Relaxed structures: Sn3C2Ge

Films of Sn3C2Ge with (11-20) faces were cut to different thicknesses. Each has the bulk's composition, and bare surfaces. Indices refer to the conventional cell of the ordered crystal (P3m1). The in-plane lattice was held at the bulk's, and all atoms relaxed.

The (11-20) surface of Sn3C2Ge (P3m1), 3.8 Å film, relaxed in PBE (Quantum ESPRESSO):
12
Lattice="9.7326 0 0 0 6.6162 0 0 0 14.898" pbc="T T F"
Ge 3.3 5.383 5.73
C 0.1 3.076 6.73
C 6.725 0.985 6.833
Sn 5.671 5.762 7.033
Sn 2.186 3.333 7.095
Sn 8.783 1.311 7.234
Sn 8.783 4.619 7.664
Sn 2.186 0.025 7.803
Sn 5.671 2.454 7.865
C 6.725 4.293 8.065
C 0.1 6.384 8.168
Ge 3.3 2.075 9.168

The (11-20) surface of Sn3C2Ge (P3m1), 5.7 Å film, relaxed in PBE (Quantum ESPRESSO):
18
Lattice="9.7326 0 0 0 6.6162 0 0 0 16.796" pbc="T T F"
Ge 3.15 5.91 5.848
Sn 1.939 3.353 6.331
Sn 9.039 0.994 6.617
Sn 5.973 5.777 6.563
C 6.928 0.97 7.714
C 0.09 2.895 7.704
Ge 3.075 2.046 8.398
Sn 5.574 2.64 8.398
C 6.486 4.546 8.398
Sn 8.632 4.667 8.398
Sn 2.228 6.026 8.398
C 0.059 6.438 8.398
C 6.928 0.97 9.082
C 0.09 2.895 9.092
Sn 9.039 0.994 10.178
Sn 5.973 5.777 10.232
Sn 1.939 3.353 10.465
Ge 3.15 5.91 10.948

The (11-20) surface of Sn3C2Ge (P3m1), 7.6 Å film, relaxed in PBE (Quantum ESPRESSO):
24
Lattice="9.7326 0 0 0 6.6162 0 0 0 18.6939" pbc="T T F"
Ge 3.221 5.865 5.676
Sn 2.022 3.535 6.374
C 6.738 0.996 6.749
C 9.652 3.204 6.668
Sn 5.781 5.69 6.877
Sn 8.841 1.232 6.953
Ge 3.294 2.097 8.199
Sn 2.187 6.309 8.252
Sn 5.963 2.212 8.375
C 6.674 4.354 8.396
Sn 8.919 4.356 8.361
C 9.703 6.463 8.421
C 6.674 1.046 10.298
Sn 8.919 1.048 10.333
C 9.703 3.154 10.273
Sn 5.963 5.521 10.319
Sn 2.187 3.001 10.442
Ge 3.294 5.405 10.495
Sn 8.841 4.54 11.741
Sn 5.781 2.382 11.817
C 6.738 4.304 11.945
C 9.652 6.512 12.026
Sn 2.022 0.227 12.32
Ge 3.221 2.557 13.018
